Relaxed structures: K4MnBr6

One point defect at a time was put into K4MnBr6: Mn vacancy; Mn-on-Br antisite. The perfect cell has 44 atoms. Its lattice was held, and the atoms relaxed.

K4MnBr6 (R-3c), spin-polarized, relaxed in HSE06:
{"group": "R-3c", "cell": {"a": 12.781, "c": 15.739}, "sites": [["Br", "36f", 0.0328, 0.1884, 0.4001], ["K", "6a", 0, 0, 0.25], ["K", "18e", 0, 0.3797, 0.25], ["Mn", "6b", 0, 0, 0]]}

K4MnBr6 (R-3c), spin-polarized, relaxed in PBEsol:
{"group": "R-3c", "cell": {"a": 12.489, "c": 15.474}, "sites": [["Br", "36f", 0.0323, 0.1893, 0.4002], ["K", "6a", 0, 0, 0.25], ["K", "18e", 0, 0.3801, 0.25], ["Mn", "6b", 0, 0, 0]]}

A neutral Mn vacancy in K4MnBr6 (R-3c), 44-atom cell, spin-polarized, relaxed in HSE06:
43
Lattice="-6.3903 11.0683 0 6.3903 11.0683 0 -6.3903 3.6894 -10.4929" pbc="T T T"
Br -7.804 9.767 -9.814
K -5.303 7.371 -9.699
Br -4.053 10.599 -9.376
K -10.085 12.333 -9.235
Br -6.782 13.355 -9.22
K -7.112 17.636 -9.173
Br -9.885 15.682 -8.857
K -3.457 13.993 -8.786
Br -1.566 16.662 -8.779
Br -0.495 12.429 -8.197
Mn -6.328 11.04 -7.918
K -2.634 19.154 -7.189
Br -5.863 20.13 -7
Br -5.151 16.503 -6.884
K 0.424 15.203 -6.783
Br -5.822 8.801 -6.524
K -2.53 10.378 -6.51
Br -8.671 11.383 -6.399
Br -2.179 6.981 -6.299
K -7.771 14.582 -6.275
Br -4.944 12.497 -6.05
Mn -6.352 18.429 -5.282
K 1.49 11.195 -4.329
Br -1.258 13.489 -4.348
Br -4.164 18.834 -4.213
Br 2.383 14.461 -4.146
K -4.015 15.258 -4.05
Br -0.495 16.88 -3.851
K -6.718 10.67 -3.79
Br -1.218 9.397 -3.647
Br -0.501 5.7 -3.535
K -3.661 6.747 -3.369
Mn -0.07 14.791 -2.601
Br -5.871 13.356 -2.169
Br -4.896 9.085 -1.678
Br 3.439 10.223 -1.666
K -3.013 11.753 -1.647
Br 0.41 12.661 -1.44
K 0.602 8.081 -1.321
K 3.817 13.538 -1.261
Br -2.372 15.193 -1.163
Br 1.254 15.986 -0.872
K -1.213 18.562 -0.701

A neutral Mn vacancy in K4MnBr6 (R-3c), 44-atom cell, spin-polarized, relaxed in r2SCAN:
43
Lattice="-6.3258 10.9567 0 6.3258 10.9567 0 -6.3258 3.6522 -10.4027" pbc="T T T"
Br -7.713 9.638 -9.753
K -5.211 7.288 -9.612
Br -3.984 10.475 -9.256
K -9.998 12.174 -9.193
Br -6.71 13.191 -9.161
K -7.053 17.554 -9.096
Br -9.761 15.507 -8.804
K -3.425 13.863 -8.708
Br -1.503 16.477 -8.696
Br -0.49 12.31 -8.152
Mn -6.272 10.924 -7.852
K -2.644 18.943 -7.139
Br -5.086 16.355 -6.879
Br -5.821 19.979 -6.928
K 0.456 15.043 -6.692
Br -5.784 8.72 -6.464
K -2.498 10.311 -6.386
Br -8.616 11.267 -6.368
Br -2.203 6.914 -6.244
K -7.701 14.459 -6.231
Br -4.932 12.391 -5.994
Mn -6.294 18.243 -5.233
K 1.458 11.076 -4.265
Br -1.251 13.291 -4.344
Br -4.085 18.639 -4.173
Br 2.376 14.304 -4.083
K -3.934 15.118 -4.069
Br -0.486 16.732 -3.855
K -6.708 10.572 -3.76
Br -1.218 9.268 -3.56
Br -0.483 5.584 -3.514
K -3.606 6.667 -3.301
Mn -0.066 14.636 -2.575
Br -5.815 13.233 -2.158
Br -4.874 9.024 -1.684
K -2.948 11.642 -1.669
Br 3.393 10.126 -1.625
Br 0.394 12.504 -1.375
K 0.646 7.941 -1.318
K 3.763 13.457 -1.21
Br -2.377 15.066 -1.183
Br 1.254 15.86 -0.811
K -1.208 18.344 -0.732

A neutral Mn-on-Br antisite in K4MnBr6 (R-3c), 44-atom cell, spin-polarized, relaxed in HSE06:
44
Lattice="-6.3903 11.0683 0 6.3903 11.0683 0 -6.3903 3.6894 -10.4929" pbc="T T T"
Br -7.766 9.373 -9.539
Br -4.152 10.729 -9.394
Br -7.158 13.145 -9.435
K -4.859 7.388 -9.212
K -10.322 11.59 -9.223
K -6.479 18.411 -9.215
K -3.972 14.282 -9.12
Br -10.54 15.162 -8.969
Br -1.39 16.492 -8.936
Br -0.725 12.71 -8.838
Mn -6.406 11.061 -7.872
Br -5.026 16.693 -6.859
Br -5.624 20.513 -6.865
Br -2.217 7.037 -6.779
K -2.526 19.009 -6.779
K -7.954 14.759 -6.557
K 0.097 14.784 -6.57
K -2.43 10.574 -6.504
Br -5.659 8.958 -6.34
Br -8.632 11.416 -6.333
Br -5.028 12.756 -6.249
Mn -6.359 18.444 -5.271
Br -1.406 13.064 -4.256
Br 2.249 14.417 -4.196
Mn -0.914 16.945 -4.071
K 1.551 11.076 -3.953
K -4.121 15.088 -3.965
K -6.48 10.952 -3.937
K -3.797 6.878 -3.825
Br -4.096 18.762 -3.761
Br -0.765 5.329 -3.655
Br -1.325 9.132 -3.655
Mn 0.034 14.718 -2.619
Br -4.967 9.344 -1.564
Br -5.647 13.124 -1.626
Br 4.176 10.654 -1.516
K -2.41 11.597 -1.36
K 0.135 7.424 -1.328
K 3.935 14.235 -1.298
Br -2.251 15.167 -1.117
Br 0.79 12.612 -1.015
Br 1.388 16.496 -1.017
K -1.548 18.481 -1.002
Mn -6.379 11.078 0

A neutral Mn-on-Br antisite in K4MnBr6 (R-3c), 44-atom cell, spin-polarized, relaxed in PBEsol:
44
Lattice="-6.2446 10.8159 0 6.2446 10.8159 0 -6.2446 3.6053 -10.3163" pbc="T T T"
Mn -6.236 3.628 -10.288
Br -7.556 9.16 -9.435
Br -6.969 12.835 -9.309
Br -3.992 10.468 -9.176
K -4.779 7.235 -9.102
K -10.048 11.367 -9.093
K -6.383 17.982 -9.088
K -3.877 13.946 -8.947
Br -10.277 14.842 -8.818
Br -1.376 16.162 -8.78
Br -0.679 12.46 -8.599
Mn -6.261 10.776 -7.75
Br -2.286 6.87 -6.703
Br -4.943 16.289 -6.745
K -2.473 18.571 -6.729
Br -5.469 19.981 -6.688
K -7.791 14.388 -6.475
K -2.356 10.349 -6.351
K 0.073 14.607 -6.405
Br -8.474 11.135 -6.252
Br -5.571 8.692 -6.224
Br -4.943 12.435 -6.136
Mn -6.369 17.946 -5.298
Br -1.351 12.756 -4.198
Br 2.216 14.15 -4.125
K -6.397 10.662 -3.861
K 1.52 10.883 -3.889
K -4.055 14.649 -3.94
Mn -1.235 16.655 -3.891
K -3.837 6.728 -3.751
Br -0.731 5.215 -3.621
Br -1.184 8.879 -3.59
Br -3.497 18.056 -3.607
Mn 0.004 14.529 -2.649
Br -5.53 12.829 -1.605
Br -4.854 9.136 -1.536
Br 4.044 10.413 -1.444
K -2.343 11.344 -1.35
K 0.317 7.222 -1.341
K 3.811 13.899 -1.271
Br -2.227 14.887 -1.177
Br 0.757 12.368 -1.035
Br 1.373 16.142 -0.952
K -1.393 18.086 -0.894

A neutral Mn-on-Br antisite in K4MnBr6 (R-3c), 44-atom cell, spin-polarized, relaxed in r2SCAN:
44
Lattice="-6.3258 10.9567 0 6.3258 10.9567 0 -6.3258 3.6522 -10.4027" pbc="T T T"
Mn -6.313 3.666 -10.396
Br -7.689 9.26 -9.467
Br -7.1 13.019 -9.364
Br -4.088 10.62 -9.314
K -4.799 7.318 -9.144
K -10.223 11.467 -9.129
K -6.421 18.226 -9.144
K -3.933 14.135 -9.046
Br -10.418 15.009 -8.875
Br -1.385 16.352 -8.864
Br -0.733 12.584 -8.734
Mn -6.341 10.94 -7.804
Br -4.978 16.502 -6.814
Br -5.545 20.309 -6.809
Br -2.215 6.973 -6.733
K -2.485 18.796 -6.714
K -7.884 14.608 -6.506
K 0.072 14.684 -6.503
K -2.39 10.474 -6.448
Br -5.586 8.842 -6.275
Br -8.557 11.29 -6.263
Br -4.973 12.633 -6.192
Mn -6.293 18.246 -5.228
Br -1.387 12.923 -4.222
Br 2.229 14.293 -4.174
Mn -0.992 16.777 -3.993
K -6.408 10.836 -3.9
K 1.55 10.966 -3.914
K -4.091 14.925 -3.949
K -3.8 6.826 -3.806
Br -4.007 18.526 -3.72
Br -0.777 5.261 -3.616
Br -1.299 9.05 -3.615
Mn 0.035 14.593 -2.616
Br -5.57 12.999 -1.619
Br -4.91 9.233 -1.548
Br 4.117 10.551 -1.514
K 0.149 7.342 -1.318
K -2.375 11.471 -1.346
K 3.896 14.1 -1.299
Br -2.241 15.037 -1.134
Br 0.794 12.477 -0.998
Br 1.378 16.344 -1.002
K -1.508 18.307 -0.992
